Relaxed structures: Pd2CuSn

In Pd2CuSn, every Sn atom was replaced by Ge, Sb or Pb. Each began in the structure of Pd2CuSn, and the atoms and the lattice relaxed within its symmetry.

Pd2CuSn (Pmmn), unstable to distortion according to a learned potential, relaxed in PBEsol (VASP):
{"group": "Pmmn", "origin": 2, "cell": {"a": 4.546, "b": 5.684, "c": 4.666}, "sites": [["Cu", "2a", 0.25, 0.25, 0.7054], ["Pd", "4e", 0.25, 0.0002, 0.1994], ["Sn", "2b", 0.25, 0.75, 0.6971]]}

Pd2CuGe (Pmmn), unstable to distortion according to a learned potential, relaxed in PBEsol (VASP):
{"group": "Pmmn", "origin": 2, "cell": {"a": 4.402, "b": 5.552, "c": 4.474}, "sites": [["Cu", "2a", 0.25, 0.25, 0.7115], ["Ge", "2b", 0.25, 0.75, 0.7136], ["Pd", "4e", 0.25, 0.0004, 0.2139]]}

Pd2CuSb (started in Immm), relaxed in PBEsol (VASP):
{"group": "I4/mmm", "cell": {"a": 4.455, "c": 6.217}, "sites": [["Cu", "2a", 0, 0, 0], ["Pd", "4d", 0, 0.5, 0.25], ["Sb", "2b", 0, 0, 0.5]]}

Pd2CuPb (Pmmn), relaxed in PBEsol (VASP):
{"group": "Pmmn", "origin": 2, "cell": {"a": 4.608, "b": 5.682, "c": 4.861}, "sites": [["Cu", "2a", 0.25, 0.25, 0.7116], ["Pb", "2b", 0.25, 0.75, 0.6786], ["Pd", "4e", 0.25, 0.5005, 0.1831]]}

Pd2CuGe (Pmmn), held on the lattice of Pd2CuSn, relaxed in r2SCAN (VASP):
{"group": "Pmmn", "origin": 2, "cell": {"a": 4.578, "b": 5.749, "c": 4.682}, "sites": [["Cu", "2a", 0.25, 0.25, 0.7175], ["Ge", "2b", 0.25, 0.75, 0.7241], ["Pd", "4e", 0.25, 0.0008, 0.2193]]}

Pd2CuGe (Pmmn), held on the lattice of Pd2CuSn, relaxed in PBEsol (VASP):
{"group": "Pmmn", "origin": 2, "cell": {"a": 4.546, "b": 5.684, "c": 4.665}, "sites": [["Cu", "2a", 0.25, 0.25, 0.7143], ["Ge", "2b", 0.25, 0.75, 0.719], ["Pd", "4e", 0.25, 0.0007, 0.2151]]}
